Relaxed structures: FeTi2O5

In FeTi2O5, one O atom in 30 (next to 1 Fe and 3 Ti) was replaced by N, F or P. All runs used one cell of 48 atoms, in which the atoms and the lattice relaxed.

FeTi2O5 (Cmcm), spin-polarized, relaxed in HISS:
{"group": "Cmcm", "cell": {"a": 3.703, "b": 9.762, "c": 10.077}, "sites": [["Fe", "4c", 0, 0.1916, 0.25], ["O", "4c", 0, 0.2045, 0.75], ["O", "8f", 0, 0.0448, 0.1107], ["O", "8f", 0, 0.314, 0.0576], ["Ti", "8f", 0, 0.1332, 0.5666]]}

N substituting for O (next to 1 Fe and 3 Ti) in FeTi2O5 (Cmcm), 1 in 30, spin-polarized, relaxed in r2SCAN:
48
Lattice="5.6434 4.8514 0.0028 -5.6434 4.8514 0.0028 0 0.006 10.0443" pbc="T T T"
O 0.029 2.997 0.623
Ti 1.881 3.543 0.618
O -1.91 7.848 0.626
N 1.881 7.864 0.641
Ti -1.927 3.508 0.666
Ti 0.046 8.359 0.669
O 0.014 0.44 1.144
O -1.895 5.292 1.147
O 1.881 5.27 1.165
Fe 0.024 1.86 2.496
O 1.881 2.739 2.543
O -1.827 2.755 2.548
Fe -1.905 6.711 2.499
Fe 1.881 6.761 2.452
O -0.054 7.607 2.551
O -0.003 0.464 3.881
O -1.878 5.315 3.884
O 1.881 5.327 3.87
Ti 1.881 3.572 4.342
O 0.008 3.073 4.439
Ti -1.876 3.556 4.35
O -1.889 7.924 4.442
O 1.881 7.927 4.392
Ti -0.005 8.407 4.353
O -1.884 1.828 5.618
O 1.881 1.818 5.626
O 0.003 6.679 5.621
Ti 0.005 1.341 5.707
Ti -1.886 6.192 5.71
Ti 1.881 6.189 5.689
O -1.885 4.422 6.164
O 1.881 4.429 6.158
O 0.003 9.274 6.167
O 0 2.067 7.531
Fe -1.881 2.996 7.532
Fe 1.881 3.009 7.536
O -1.881 6.919 7.534
O 1.881 6.917 7.539
Fe 0 7.848 7.535
O -1.846 4.397 8.911
O 1.881 4.4 8.926
O -0.035 9.249 8.914
Ti 0.005 1.306 9.394
O -1.863 1.797 9.419
O 1.881 1.777 9.394
Ti -1.886 6.157 9.397
Ti 1.881 6.237 9.414
O -0.018 6.648 9.422

N substituting for O (next to 1 Fe and 3 Ti) in FeTi2O5 (Cmcm), 1 in 30, spin-polarized, relaxed in PBEsol:
48
Lattice="5.6396 4.8191 0.0122 -5.6396 4.8191 0.0122 0 0.0254 9.9803" pbc="T T T"
O 0.026 2.972 0.624
Ti 1.88 3.503 0.622
O -1.906 7.791 0.636
Ti -1.92 3.469 0.669
N 1.88 7.803 0.664
Ti 0.04 8.289 0.681
O 0.014 0.431 1.147
O -1.894 5.25 1.159
O 1.88 5.23 1.172
Fe 1.88 6.734 2.418
Fe 0.026 1.852 2.475
O -1.825 2.726 2.547
O 1.88 2.714 2.535
Fe -1.905 6.671 2.487
O -0.055 7.545 2.559
O 1.88 5.32 3.841
O -0.004 0.484 3.852
O -1.876 5.303 3.865
Ti -1.874 3.542 4.336
Ti 1.88 3.567 4.322
Ti -0.006 8.361 4.348
O 0.009 3.077 4.421
O -1.889 7.896 4.433
O 1.88 7.892 4.379
O -1.881 1.828 5.592
O 1.88 1.819 5.597
O 0.001 6.647 5.605
Ti 0.007 1.356 5.667
Ti -1.887 6.176 5.679
Ti 1.88 6.175 5.654
O -1.888 4.401 6.147
O 1.88 4.409 6.134
O 0.008 9.221 6.159
O 0.002 2.089 7.489
Fe -1.881 2.988 7.491
Fe 1.88 3.005 7.491
O -1.881 6.908 7.501
O 1.88 6.901 7.502
Fe 0.001 7.807 7.504
O -1.85 4.372 8.854
O 1.88 4.379 8.864
O -0.03 9.191 8.866
Ti 0.006 1.312 9.342
O 1.88 1.778 9.335
O -1.861 1.791 9.357
Ti -1.886 6.131 9.354
Ti 1.88 6.212 9.369
O -0.019 6.61 9.369

N substituting for O (next to 1 Fe and 3 Ti) in FeTi2O5 (Cmcm), 1 in 30, spin-polarized, relaxed in HISS:
48
Lattice="5.5771 4.8639 0.0038 -5.5771 4.8639 0.0038 0 0.0079 10.0443" pbc="T T T"
O 0.033 3.002 0.621
Ti 1.859 3.575 0.583
O -1.892 7.866 0.624
N 1.859 7.896 0.627
Ti -1.915 3.541 0.664
Ti 0.056 8.405 0.668
O 0.032 0.454 1.135
O -1.891 5.318 1.138
O 1.859 5.264 1.143
Fe 0.05 1.875 2.493
O -1.763 2.813 2.545
Fe -1.909 6.739 2.497
Fe 1.859 6.755 2.482
O -0.096 7.677 2.549
O 1.859 2.698 2.557
O -0.001 0.467 3.881
O -1.858 5.331 3.885
O 1.859 5.303 3.903
Ti -1.855 3.584 4.343
Ti -0.004 8.448 4.346
O 0.011 3.069 4.447
Ti 1.859 3.589 4.385
O 1.859 7.956 4.395
O -1.87 7.933 4.451
O -1.87 1.837 5.579
O 1.859 1.814 5.614
O 0.011 6.701 5.583
Ti -0.003 1.329 5.705
Ti -1.856 6.193 5.709
Ti 1.859 6.188 5.695
O -1.849 4.448 6.123
O 1.859 4.447 6.141
O -0.01 9.312 6.127
O -0.015 2.01 7.519
Fe -1.861 3.017 7.536
Fe 1.859 3.004 7.543
O -1.844 6.874 7.522
O 1.859 6.877 7.539
Fe 0.002 7.881 7.54
O -1.81 4.434 8.948
O 1.859 4.431 8.95
O -0.049 9.298 8.952
Ti 0.001 1.303 9.399
O 1.859 1.788 9.401
Ti -1.86 6.167 9.403
Ti 1.859 6.246 9.437
O -1.844 1.82 9.456
O -0.015 6.684 9.46

N substituting for O (next to 1 Fe and 3 Ti) in FeTi2O5 (Cmcm), 1 in 30, spin-polarized, relaxed in HSE06:
48
Lattice="5.6052 4.8703 0.0028 -5.6052 4.8703 0.0028 0 0.0059 10.0653" pbc="T T T"
O 0.038 3.004 0.625
Ti 1.868 3.583 0.583
O -1.906 7.874 0.628
N 1.868 7.911 0.629
Ti -1.921 3.539 0.667
Ti 0.052 8.41 0.67
O 0.029 0.452 1.142
O -1.897 5.322 1.145
O 1.868 5.278 1.152
Fe 0.051 1.88 2.5
O -1.771 2.811 2.549
Fe -1.92 6.75 2.503
Fe 1.868 6.777 2.476
O 1.868 2.703 2.563
O -0.097 7.682 2.551
O -0.001 0.466 3.886
O -1.867 5.336 3.889
O 1.868 5.317 3.901
Ti -1.864 3.586 4.352
Ti 1.868 3.595 4.387
O 1.868 7.969 4.395
Ti -0.004 8.456 4.354
O 0.011 3.073 4.454
O -1.88 7.944 4.457
O -1.88 1.837 5.596
O 1.868 1.813 5.631
O 0.012 6.708 5.599
Ti -0.002 1.335 5.721
Ti -1.867 6.205 5.724
Ti 1.868 6.199 5.704
O -1.859 4.45 6.144
O -0.01 9.321 6.147
O 1.868 4.451 6.157
O -0.015 2.016 7.537
Fe -1.871 3.013 7.55
O -1.853 6.886 7.54
Fe 1.868 3.001 7.555
O 1.868 6.888 7.555
Fe 0.003 7.883 7.553
O -1.816 4.432 8.96
O 1.868 4.433 8.96
O -0.052 9.302 8.962
Ti 0.003 1.303 9.419
O 1.868 1.781 9.412
Ti -1.871 6.173 9.422
Ti 1.868 6.26 9.449
O -1.852 1.818 9.472
O -0.016 6.688 9.475

F substituting for O (next to 1 Fe and 3 Ti) in FeTi2O5 (Cmcm), 1 in 30, spin-polarized, relaxed in r2SCAN:
48
Lattice="5.6542 4.8608 -0.0374 -5.6542 4.8608 -0.0374 0 -0.0779 10.0822" pbc="T T T"
F 1.885 8.096 0.468
O 0.013 3.109 0.596
Ti -1.76 3.591 0.643
O -1.898 7.97 0.558
Ti -0.125 8.452 0.606
Ti 1.885 3.58 0.67
O -0.07 0.493 1.137
O -1.815 5.353 1.099
O 1.885 5.394 1.076
O -1.956 2.796 2.437
O 0.071 7.657 2.4
O 1.885 2.777 2.494
Fe -1.853 6.705 2.524
Fe -0.032 1.844 2.561
Fe 1.885 6.659 2.596
O 0.002 0.376 3.895
O -1.886 5.237 3.857
O 1.885 5.214 3.881
Ti 1.885 3.439 4.329
Ti -1.896 3.471 4.332
Ti 0.011 8.332 4.295
O -0.02 2.98 4.404
O -1.865 7.84 4.367
O 1.885 7.836 4.416
O -1.886 1.726 5.628
O 1.885 1.74 5.615
O 0.001 6.586 5.59
Ti -0.01 1.244 5.701
Ti -1.874 6.105 5.664
Ti 1.885 6.09 5.696
O -1.884 4.348 6.142
O 0 9.209 6.105
O 1.885 4.337 6.164
Fe -1.884 2.938 7.525
Fe 1.885 2.896 7.512
O -1.879 6.833 7.515
O 1.885 6.849 7.508
Fe -0.001 7.799 7.488
O -0.006 1.972 7.553
O 1.885 4.344 8.868
O -1.878 4.373 8.895
O -0.007 9.234 8.857
Ti 1.885 6.052 9.328
Ti -0.004 1.265 9.391
Ti -1.881 6.125 9.354
O 1.885 1.747 9.494
O -1.911 1.787 9.489
O 0.026 6.648 9.452

F substituting for O (next to 1 Fe and 3 Ti) in FeTi2O5 (Cmcm), 1 in 30, spin-polarized, relaxed in PBEsol:
48
Lattice="5.6436 4.8179 -0.025 -5.6436 4.8179 -0.025 0 -0.0519 10.0154" pbc="T T T"
F -3.762 3.25 0.487
O -1.904 7.941 0.532
O 0.023 3.123 0.557
Ti -1.756 3.589 0.643
Ti -0.125 8.407 0.618
Ti 1.881 3.569 0.704
O -0.083 0.514 1.147
O -1.799 5.332 1.122
O 1.881 5.359 1.122
O -1.971 2.761 2.398
O 0.09 7.579 2.373
Fe -0.046 1.856 2.549
O 1.881 2.775 2.468
Fe -1.836 6.674 2.524
Fe 1.881 6.615 2.629
O 0.003 0.379 3.846
O -1.884 5.197 3.821
O 1.881 5.171 3.87
Ti -1.892 3.431 4.307
Ti 0.011 8.248 4.282
O -0.012 2.961 4.382
Ti 1.881 3.405 4.351
O -1.869 7.779 4.357
O 1.881 7.785 4.422
Ti -0.012 1.229 5.649
O -1.884 1.695 5.578
O 1.881 1.702 5.583
Ti -1.869 6.047 5.624
O 0.003 6.513 5.553
Ti 1.881 6.042 5.666
O -1.868 4.289 6.117
O -0.013 9.107 6.092
O 1.881 4.278 6.159
O -0.012 1.965 7.487
Fe -1.878 2.921 7.5
Fe 1.881 2.869 7.515
O -1.869 6.783 7.462
O 1.881 6.804 7.474
Fe -0.003 7.739 7.475
O 1.881 4.324 8.84
O -1.901 4.356 8.842
O 0.02 9.174 8.816
Ti -0.003 1.308 9.323
Ti 1.881 6.048 9.281
Ti -1.879 6.126 9.298
O 0.029 6.615 9.429
O -1.91 1.797 9.454
O 1.881 1.764 9.463

P substituting for O (next to 1 Fe and 3 Ti) in FeTi2O5 (Cmcm), 1 in 30, spin-polarized, relaxed in r2SCAN:
48
Lattice="5.7718 4.8678 -0.0079 -5.7718 4.8678 -0.0079 0 -0.0161 10.0342" pbc="T T T"
O 0.169 2.944 0.574
Ti 1.924 3.634 0.562
O -2.093 7.812 0.566
Ti -1.601 3.663 0.66
Ti -0.322 8.531 0.652
P -3.848 3.461 0.792
O -0.343 0.529 1.143
O -1.581 5.397 1.135
O 1.924 5.318 1.158
Fe 0.081 1.816 2.55
O -1.671 2.804 2.549
Fe -2.005 6.684 2.542
Fe 1.924 6.757 2.517
O -0.253 7.671 2.541
O 1.924 2.659 2.571
O 0.037 0.402 3.889
O -1.961 5.27 3.881
O 1.924 5.257 3.875
Ti -1.914 3.471 4.328
O 1.924 7.894 4.324
Ti -0.01 8.339 4.32
Ti 1.924 3.507 4.379
O 0.038 3.02 4.498
O -1.962 7.888 4.49
O -1.94 1.777 5.58
O 0.016 6.645 5.572
Ti 0.008 1.29 5.687
O 1.924 1.737 5.672
Ti -1.932 6.158 5.679
Ti 1.924 6.15 5.666
O -0.007 9.259 6.145
O -1.916 4.391 6.153
O 1.924 4.404 6.176
O -0.034 2.065 7.492
Fe 1.924 2.941 7.531
Fe -1.941 2.985 7.523
O -1.89 6.932 7.485
O 1.924 6.935 7.486
Fe 0.017 7.853 7.515
O -1.678 4.433 8.877
O 1.924 4.396 8.9
O -0.246 9.3 8.869
Ti -0.02 1.321 9.295
O 1.924 1.609 9.273
Ti -1.904 6.188 9.287
O -1.913 1.862 9.366
Ti 1.924 6.31 9.363
O -0.011 6.73 9.358

P substituting for O (next to 1 Fe and 3 Ti) in FeTi2O5 (Cmcm), 1 in 30, spin-polarized, relaxed in PBEsol:
48
Lattice="5.747 4.82 0.0498 -5.747 4.82 0.0498 0 0.1029 9.9543" pbc="T T T"
P -3.831 3.594 0.518
O 0.194 2.889 0.601
Ti 1.916 3.631 0.598
O -2.11 7.709 0.651
Ti -1.596 3.56 0.812
Ti -0.32 8.38 0.862
O -0.348 0.489 1.187
O -1.568 5.309 1.237
O 1.916 5.325 1.202
Fe 1.916 6.887 2.371
Fe 0.064 1.839 2.527
O -1.763 2.744 2.593
O 1.916 2.667 2.59
Fe -1.98 6.659 2.577
O -0.153 7.564 2.643
O 1.916 5.308 3.849
O 0.013 0.468 3.878
O -1.929 5.288 3.928
Ti 1.916 3.567 4.34
Ti -1.913 3.509 4.407
O 1.916 7.891 4.366
O 0.02 3.081 4.474
O -1.936 7.901 4.523
Ti -0.002 8.329 4.457
O -1.928 1.806 5.57
Ti 1.916 6.157 5.631
O 0.012 6.626 5.62
Ti 0.012 1.364 5.665
O 1.916 1.79 5.654
Ti -1.928 6.184 5.715
O -1.96 4.396 6.193
O 1.916 4.406 6.152
O 0.044 9.216 6.243
O 1.916 6.97 7.449
O -0.067 2.154 7.451
Fe 1.916 2.987 7.51
O -1.848 6.974 7.5
Fe -1.973 3.047 7.606
Fe 0.057 7.867 7.656
O 1.916 4.448 8.843
O -1.555 4.477 8.857
O -0.361 9.297 8.907
Ti -0.025 1.366 9.247
O -3.831 6.463 9.2
Ti -1.89 6.186 9.297
Ti 1.916 6.37 9.346
O -1.899 1.933 9.372
O -0.017 6.753 9.422

P substituting for O (next to 1 Fe and 3 Ti) in FeTi2O5 (Cmcm), 1 in 30, spin-polarized, relaxed in HSE06:
48
Lattice="5.7197 4.9076 -0.0057 -5.7197 4.9076 -0.0057 0 -0.0117 10.0779" pbc="T T T"
Ti 1.907 3.651 0.515
O 0.152 2.972 0.578
O -2.058 7.88 0.573
P -3.813 3.37 0.705
Ti -1.587 3.747 0.684
Ti -0.32 8.655 0.679
O 1.907 5.302 1.135
O -0.266 0.548 1.166
O -1.64 5.455 1.16
Fe 1.907 6.758 2.505
Fe 0.092 1.863 2.588
O 1.907 2.663 2.62
O -1.633 2.889 2.585
Fe -1.999 6.771 2.582
O -0.274 7.797 2.579
O 0.03 0.42 3.921
O -1.937 5.328 3.915
O 1.907 5.277 3.908
O 1.907 7.96 4.321
Ti -0.01 8.445 4.349
Ti -1.897 3.537 4.354
Ti 1.907 3.548 4.432
O 0.035 3.046 4.54
O -1.942 7.953 4.534
O -1.931 1.811 5.576
O 0.025 6.718 5.57
Ti -0.002 1.295 5.717
O 1.907 1.758 5.678
Ti -1.905 6.203 5.711
Ti 1.907 6.192 5.666
O -1.891 4.45 6.159
O 1.907 4.462 6.18
O -0.016 9.358 6.153
O -0.031 2.028 7.523
Fe 1.907 2.953 7.547
O -1.876 6.935 7.517
O 1.907 6.948 7.509
Fe -1.914 3.027 7.568
Fe 0.007 7.935 7.562
O 1.907 4.418 8.93
O -1.653 4.493 8.966
O -0.254 9.4 8.961
Ti -0.033 1.333 9.346
O 1.907 1.648 9.34
Ti -1.874 6.241 9.341
Ti 1.907 6.321 9.347
O -1.888 1.854 9.405
O -0.018 6.762 9.4
